Relaxed structures: La3CoSn

Biaxial strain was applied to La3CoSn in the (111) plane. Positive strain is tensile. Indices refer to the conventional cell of the ordered crystal (Pm-3m). The atoms and the rest of the lattice relaxed, so that the only stress is the imposed one.

La3CoSn (Pm-3m), relaxed in OFR2 (VASP):
{"group": "Pm-3m", "cell": {"a": 5.23}, "sites": [["Co", "1b", 0.5, 0.5, 0.5], ["La", "3c", 0, 0.5, 0.5], ["Sn", "1a", 0, 0, 0]]}

La3CoSn (Pm-3m), relaxed in HISS+SOC (our DFT code):
{"group": "Pm-3m", "cell": {"a": 5.279}, "sites": [["Co", "1b", 0.5, 0.5, 0.5], ["La", "3c", 0, 0.5, 0.5], ["Sn", "1a", 0, 0, 0]]}

La3CoSn (Pm-3m), relaxed in LDA (CP2K):
{"group": "Pm-3m", "cell": {"a": 5.198}, "sites": [["Co", "1b", 0.5, 0.5, 0.5], ["La", "3c", 0, 0.5, 0.5], ["Sn", "1a", 0, 0, 0]]}

La3CoSn (Pm-3m), -1.6% biaxial strain in the (111) plane, relaxed in r2SCAN (our DFT code):
{"group": "R-3m", "cell": {"a": 7.353, "c": 9.24}, "sites": [["Co", "3b", 0, 0, 0.5], ["La", "9e", 0, 0.5, 0], ["Sn", "3a", 0, 0, 0]]}

La3CoSn (Pm-3m), -1.6% biaxial strain in the (111) plane, relaxed in PBEsol (our DFT code):
{"group": "R-3m", "cell": {"a": 7.249, "c": 9.117}, "sites": [["Co", "3b", 0, 0, 0.5], ["La", "9e", 0, 0.5, 0], ["Sn", "3a", 0, 0, 0]]}

La3CoSn (Pm-3m), -1.6% biaxial strain in the (111) plane, relaxed in OFR2 (VASP):
{"group": "R-3m", "cell": {"a": 7.277, "c": 9.15}, "sites": [["Co", "3b", 0, 0, 0.5], ["La", "9e", 0, 0.5, 0], ["Sn", "3a", 0, 0, 0]]}

La3CoSn (Pm-3m), -1.6% biaxial strain in the (111) plane, relaxed in HSE06 (our DFT code):
{"group": "R-3m", "cell": {"a": 7.345, "c": 9.225}, "sites": [["Co", "3b", 0, 0, 0.5], ["La", "9e", 0, 0.5, 0], ["Sn", "3a", 0, 0, 0]]}

La3CoSn (Pm-3m), -1.6% biaxial strain in the (111) plane, relaxed in HISS+SOC (our DFT code):
{"group": "R-3m", "cell": {"a": 7.346, "c": 9.224}, "sites": [["Co", "3b", 0, 0, 0.5], ["La", "9e", 0, 0.5, 0], ["Sn", "3a", 0, 0, 0]]}

La3CoSn (Pm-3m), -1.6% biaxial strain in the (111) plane, relaxed in LDA (CP2K):
{"group": "R-3m", "cell": {"a": 7.233, "c": 9.101}, "sites": [["Co", "3b", 0, 0, 0.5], ["La", "9e", 0, 0.5, 0], ["Sn", "3a", 0, 0, 0]]}

La3CoSn (Pm-3m), -0.8% biaxial strain in the (111) plane, relaxed in r2SCAN (our DFT code):
{"group": "R-3m", "cell": {"a": 7.413, "c": 9.195}, "sites": [["Co", "3b", 0, 0, 0.5], ["La", "9e", 0, 0.5, 0], ["Sn", "3a", 0, 0, 0]]}

La3CoSn (Pm-3m), -0.8% biaxial strain in the (111) plane, relaxed in PBEsol (our DFT code):
{"group": "R-3m", "cell": {"a": 7.308, "c": 9.069}, "sites": [["Co", "3b", 0, 0, 0.5], ["La", "9e", 0, 0.5, 0], ["Sn", "3a", 0, 0, 0]]}

La3CoSn (Pm-3m), -0.8% biaxial strain in the (111) plane, relaxed in OFR2 (VASP):
{"group": "R-3m", "cell": {"a": 7.336, "c": 9.104}, "sites": [["Co", "3b", 0, 0, 0.5], ["La", "9e", 0, 0.5, 0], ["Sn", "3a", 0, 0, 0]]}

La3CoSn (Pm-3m), -0.8% biaxial strain in the (111) plane, relaxed in HSE06 (our DFT code):
{"group": "R-3m", "cell": {"a": 7.404, "c": 9.183}, "sites": [["Co", "3b", 0, 0, 0.5], ["La", "9e", 0, 0.5, 0], ["Sn", "3a", 0, 0, 0]]}

La3CoSn (Pm-3m), -0.8% biaxial strain in the (111) plane, relaxed in HISS+SOC (our DFT code):
{"group": "R-3m", "cell": {"a": 7.405, "c": 9.183}, "sites": [["Co", "3b", 0, 0, 0.5], ["La", "9e", 0, 0.5, 0], ["Sn", "3a", 0, 0, 0]]}

La3CoSn (Pm-3m), -0.8% biaxial strain in the (111) plane, relaxed in LDA (CP2K):
{"group": "R-3m", "cell": {"a": 7.292, "c": 9.052}, "sites": [["Co", "3b", 0, 0, 0.5], ["La", "9e", 0, 0.5, 0], ["Sn", "3a", 0, 0, 0]]}

La3CoSn (Pm-3m), +0.8% biaxial strain in the (111) plane, relaxed in r2SCAN (our DFT code):
{"group": "R-3m", "cell": {"a": 7.532, "c": 9.108}, "sites": [["Co", "3b", 0, 0, 0.5], ["La", "9e", 0, 0.5, 0], ["Sn", "3a", 0, 0, 0]]}

La3CoSn (Pm-3m), +0.8% biaxial strain in the (111) plane, relaxed in PBEsol (our DFT code):
{"group": "R-3m", "cell": {"a": 7.426, "c": 8.976}, "sites": [["Co", "3b", 0, 0, 0.5], ["La", "9e", 0, 0.5, 0], ["Sn", "3a", 0, 0, 0]]}

La3CoSn (Pm-3m), +0.8% biaxial strain in the (111) plane, relaxed in OFR2 (VASP):
{"group": "R-3m", "cell": {"a": 7.455, "c": 9.013}, "sites": [["Co", "3b", 0, 0, 0.5], ["La", "9e", 0, 0.5, 0], ["Sn", "3a", 0, 0, 0]]}

La3CoSn (Pm-3m), +0.8% biaxial strain in the (111) plane, relaxed in HSE06 (our DFT code):
{"group": "R-3m", "cell": {"a": 7.524, "c": 9.1}, "sites": [["Co", "3b", 0, 0, 0.5], ["La", "9e", 0, 0.5, 0], ["Sn", "3a", 0, 0, 0]]}

La3CoSn (Pm-3m), +0.8% biaxial strain in the (111) plane, relaxed in HISS+SOC (our DFT code):
{"group": "R-3m", "cell": {"a": 7.525, "c": 9.102}, "sites": [["Co", "3b", 0, 0, 0.5], ["La", "9e", 0, 0.5, 0], ["Sn", "3a", 0, 0, 0]]}

La3CoSn (Pm-3m), +0.8% biaxial strain in the (111) plane, relaxed in LDA (CP2K):
{"group": "R-3m", "cell": {"a": 7.409, "c": 8.955}, "sites": [["Co", "3b", 0, 0, 0.5], ["La", "9e", 0, 0.5, 0], ["Sn", "3a", 0, 0, 0]]}

La3CoSn (Pm-3m), +1.6% biaxial strain in the (111) plane, relaxed in r2SCAN (our DFT code):
{"group": "R-3m", "cell": {"a": 7.592, "c": 9.065}, "sites": [["Co", "3b", 0, 0, 0.5], ["La", "9e", 0, 0.5, 0], ["Sn", "3a", 0, 0, 0]]}

La3CoSn (Pm-3m), +1.6% biaxial strain in the (111) plane, relaxed in PBEsol (our DFT code):
{"group": "R-3m", "cell": {"a": 7.485, "c": 8.93}, "sites": [["Co", "3b", 0, 0, 0.5], ["La", "9e", 0, 0.5, 0], ["Sn", "3a", 0, 0, 0]]}

La3CoSn (Pm-3m), +1.6% biaxial strain in the (111) plane, relaxed in OFR2 (VASP):
{"group": "R-3m", "cell": {"a": 7.514, "c": 8.969}, "sites": [["Co", "3b", 0, 0, 0.5], ["La", "9e", 0, 0.5, 0], ["Sn", "3a", 0, 0, 0]]}

La3CoSn (Pm-3m), +1.6% biaxial strain in the (111) plane, relaxed in HSE06 (our DFT code):
{"group": "R-3m", "cell": {"a": 7.583, "c": 9.058}, "sites": [["Co", "3b", 0, 0, 0.5], ["La", "9e", 0, 0.5, 0], ["Sn", "3a", 0, 0, 0]]}

La3CoSn (Pm-3m), +1.6% biaxial strain in the (111) plane, relaxed in HISS+SOC (our DFT code):
{"group": "R-3m", "cell": {"a": 7.584, "c": 9.061}, "sites": [["Co", "3b", 0, 0, 0.5], ["La", "9e", 0, 0.5, 0], ["Sn", "3a", 0, 0, 0]]}

La3CoSn (Pm-3m), +1.6% biaxial strain in the (111) plane, relaxed in LDA (CP2K):
{"group": "R-3m", "cell": {"a": 7.468, "c": 8.907}, "sites": [["Co", "3b", 0, 0, 0.5], ["La", "9e", 0, 0.5, 0], ["Sn", "3a", 0, 0, 0]]}

La3CoSn (Pm-3m), +1.6% biaxial strain in the (111) plane, other dimensions held, relaxed in r2SCAN (our DFT code):
{"group": "R-3m", "cell": {"a": 7.592, "c": 9.152}, "sites": [["Co", "3b", 0, 0, 0.5], ["La", "9e", 0, 0.5, 0], ["Sn", "3a", 0, 0, 0]]}

La3CoSn (Pm-3m), +1.6% biaxial strain in the (111) plane, other dimensions held, relaxed in PBEsol (our DFT code):
{"group": "R-3m", "cell": {"a": 7.485, "c": 9.022}, "sites": [["Co", "3b", 0, 0, 0.5], ["La", "9e", 0, 0.5, 0], ["Sn", "3a", 0, 0, 0]]}

La3CoSn (Pm-3m), +1.6% biaxial strain in the (111) plane, other dimensions held, relaxed in OFR2 (VASP):
{"group": "R-3m", "cell": {"a": 7.514, "c": 9.058}, "sites": [["Co", "3b", 0, 0, 0.5], ["La", "9e", 0, 0.5, 0], ["Sn", "3a", 0, 0, 0]]}

La3CoSn (Pm-3m), +1.6% biaxial strain in the (111) plane, other dimensions held, relaxed in HSE06 (our DFT code):
{"group": "R-3m", "cell": {"a": 7.583, "c": 9.141}, "sites": [["Co", "3b", 0, 0, 0.5], ["La", "9e", 0, 0.5, 0], ["Sn", "3a", 0, 0, 0]]}

La3CoSn (Pm-3m), +1.6% biaxial strain in the (111) plane, other dimensions held, relaxed in HISS+SOC (our DFT code):
{"group": "R-3m", "cell": {"a": 7.584, "c": 9.143}, "sites": [["Co", "3b", 0, 0, 0.5], ["La", "9e", 0, 0.5, 0], ["Sn", "3a", 0, 0, 0]]}

La3CoSn (Pm-3m), +1.6% biaxial strain in the (111) plane, other dimensions held, relaxed in LDA (CP2K):
{"group": "R-3m", "cell": {"a": 7.468, "c": 9.003}, "sites": [["Co", "3b", 0, 0, 0.5], ["La", "9e", 0, 0.5, 0], ["Sn", "3a", 0, 0, 0]]}
